Relaxed structures: Si4Ge3Sn

In Si4Ge3Sn, one Sn atom in 4 was replaced by P, As or Bi. All runs used one cell of 32 atoms, in which the atoms and the lattice relaxed.

Si4Ge3Sn (P3m1), relaxed in PBEsol (GPAW):
{"group": "P3m1", "cell": {"a": 3.976, "c": 13.217}, "sites": [["Ge", "1a", 0, 0, 0.4512], ["Ge", "1c", "2/3", "1/3", 0.0313], ["Ge", "1c", "2/3", "1/3", 0.7339], ["Si", "1a", 0, 0, 0.2693], ["Si", "1a", 0, 0, 0.7929], ["Si", "1a", 0, 0, 0.9719], ["Si", "1c", "2/3", "1/3", 0.2149], ["Sn", "1c", "2/3", "1/3", 0.5347]]}

P substituting for Sn in Si4Ge3Sn (P3m1), 1 in 4, relaxed in PBEsol (GPAW):
{"group": "P3m1", "cell": {"a": 7.915, "c": 13.102}, "sites": [["Ge", "1a", 0, 0, 0.0311], ["Ge", "1a", 0, 0, 0.7207], ["Ge", "1c", "2/3", "1/3", 0.4469], ["Ge", "3d", 0.0025, 0.5012, 0.0311], ["Ge", "3d", 0.1599, 0.3199, 0.4576], ["Ge", "3d", 0.5011, 0.0022, 0.735], ["P", "1a", 0, 0, 0.5277], ["Si", "1a", 0, 0, 0.2152], ["Si", "1c", "2/3", "1/3", 0.2649], ["Si", "1c", "2/3", "1/3", 0.7963], ["Si", "1c", "2/3", "1/3", 0.9758], ["Si", "3d", 0.0025, 0.5012, 0.2167], ["Si", "3d", 0.1653, 0.3306, 0.2725], ["Si", "3d", 0.1656, 0.3312, 0.9695], ["Si", "3d", 0.1657, 0.3314, 0.7888], ["Sn", "3d", 0.5033, 0.0067, 0.5359]]}

As substituting for Sn in Si4Ge3Sn (P3m1), 1 in 4, relaxed in PBEsol (GPAW):
{"group": "P3m1", "cell": {"a": 7.931, "c": 13.155}, "sites": [["As", "1a", 0, 0, 0.529], ["Ge", "1a", 0, 0, 0.0313], ["Ge", "1a", 0, 0, 0.7273], ["Ge", "1c", "2/3", "1/3", 0.4478], ["Ge", "3d", 0.0014, 0.5007, 0.031], ["Ge", "3d", 0.1643, 0.3287, 0.4548], ["Ge", "3d", 0.5008, 0.0016, 0.7349], ["Si", "1a", 0, 0, 0.2153], ["Si", "1c", "2/3", "1/3", 0.2659], ["Si", "1c", "2/3", "1/3", 0.7954], ["Si", "1c", "2/3", "1/3", 0.9744], ["Si", "3d", 0.0015, 0.5007, 0.2158], ["Si", "3d", 0.166, 0.332, 0.9705], ["Si", "3d", 0.166, 0.332, 0.2709], ["Si", "3d", 0.1664, 0.3328, 0.7907], ["Sn", "3d", 0.503, 0.006, 0.5359]]}

Bi substituting for Sn in Si4Ge3Sn (P3m1), 1 in 4, relaxed in PBEsol (GPAW):
{"group": "P3m1", "cell": {"a": 7.977, "c": 13.256}, "sites": [["Bi", "1a", 0, 0, 0.5327], ["Ge", "1a", 0, 0, 0.0311], ["Ge", "1a", 0, 0, 0.7425], ["Ge", "1c", "2/3", "1/3", 0.4486], ["Ge", "3d", 0.1746, 0.3493, 0.4484], ["Ge", "3d", 0.5003, 0.0005, 0.0308], ["Ge", "3d", 0.5004, 0.0009, 0.7354], ["Si", "1a", 0, 0, 0.215], ["Si", "1c", "2/3", "1/3", 0.2669], ["Si", "1c", "2/3", "1/3", 0.7942], ["Si", "1c", "2/3", "1/3", 0.9724], ["Si", "3d", 0.1669, 0.3338, 0.9728], ["Si", "3d", 0.1672, 0.3345, 0.2668], ["Si", "3d", 0.1682, 0.3364, 0.7945], ["Si", "3d", 0.5002, 0.0004, 0.2138], ["Sn", "3d", 0.5028, 0.0056, 0.5362]]}
